Computed properties of Ga3C (R-3m)

Ga3C was derived from Al3C (R-3m) by replacing Al by Ga.

Our DFT code relaxed the cell in PBEsol, with our DFT code's soft PAW datasets, plane waves to 420 eV, Gaussian smearing of 0.1 eV. A copy was also relaxed with the machine-learned potential PET-OMat-S.

Computing times, on virtual CPUs of a shared AMD EPYC server
Method | k-points | One run
PBEsol (our DFT code) | 15×15×15 | 32 s on 1 CPU
r2SCAN (our DFT code) | 15×15×15 | 56 s on 1 CPU
HSE06 (our DFT code) | 12×12×12 | 36 s on 8 CPUs
RPA@r2SCAN (VASP) | n/a | not given
PET-OMat-S | n/a | under 1 s on 1 CPU
One run is the wall time to compute the 4-atom cell from scratch, at fixed geometry with those k-points, plus any analysis of its bands, orbitals and charges, which differs between methods. The RPA's time for a cell covers about twenty starts of its program, on the primitive cell and several k-meshes, which count as one run.

PBEsol: This metal's shear constants change too much with the k-mesh or smearing to give. The formation energy's elemental references include diamond-cubic C. The plasma energy is the unscreened one, from the bands' slopes on the Fermi surface, which was sampled on a fine grid of its own, and not on the k-mesh. It is not the plasmon's energy, which is shifted by transitions between bands. Among metals that have been measured, Drude fits to optical data mostly come within 10% of such values for simple and noble metals. They are up to about 40% lower for transition metals and their compounds, and lower still for strongly correlated ones. The mean over directions is a root mean square. The product ρλ of resistivity and mean free path follows from the Fermi surface alone, which was sampled on a fine grid of its own, and not on the k-mesh. It assumes one mean free path λ for all electrons, and gives neither ρ nor λ by itself. The smaller it is, the less resistivity a thin film's or wire's surfaces add. As a guide to real films it is rough: among metals that have been measured, fits to resistivity against thickness match it for some, and are larger for most, at times tenfold. The mean over directions is a harmonic one.

Method | Formation energy (eV/atom) | Volume per atom (Å³) | Drude plasma energy (mean over directions), in eV | Resistivity times mean free path, ρλ (mean over directions), in 10⁻¹⁶ Ω m²
PBEsol | 0.443 | 14.12 | 7.37 | 9.22
PET-OMat-S | 0.454 | 14.83 | n/a | n/a

It has no band gap in PBEsol, and the states at the Fermi level are mainly Ga p, C p and Ga s. It has none in HSE06 either.

At 0 K, PBEsol in the program VASP finds no imaginary vibration at the zone centre. In PBEsol it is unstable against its elements. The RPA's numerical error is about 5 meV per atom in a crystal with a clear gap and 15 in one without, or at times three times that, so it doesn't resolve smaller differences. In RPA@r2SCAN (VASP), at the PBEsol geometry and so with some strain energy, this crystal's formation energy from the elements is 0.443 eV/atom.

data_Ga3C
_symmetry_space_group_name_H-M 'R-3m'
_symmetry_Int_Tables_number 166
_cell_length_a 3.186
_cell_length_b 3.186
_cell_length_c 19.279
_cell_angle_alpha 90
_cell_angle_beta 90
_cell_angle_gamma 120
loop_
_atom_site_label
_atom_site_fract_x
_atom_site_fract_y
_atom_site_fract_z
C1 0 0 0.5
Ga1 0 0 0
Ga2 0 0 0.2228